Relaxed structures: ZrHfO4

In ZrHfO4, every O atom was replaced by S or Se. Each began in the structure of ZrHfO4, and the atoms and the lattice relaxed within its symmetry.

ZrHfS4 (P4/mmm), unstable to distortion according to a learned potential, relaxed in PBEsol:
{"group": "P4/mmm", "cell": {"a": 4.364, "c": 6.171}, "sites": [["Hf", "1a", 0, 0, 0], ["S", "4i", 0, 0.5, 0.2479], ["Zr", "1d", 0.5, 0.5, 0.5]]}

ZrHfSe4 (P4/mmm), unstable to distortion according to a learned potential, relaxed in PBEsol:
{"group": "P4/mmm", "cell": {"a": 4.591, "c": 6.496}, "sites": [["Hf", "1a", 0, 0, 0], ["Se", "4i", 0, 0.5, 0.2479], ["Zr", "1d", 0.5, 0.5, 0.5]]}
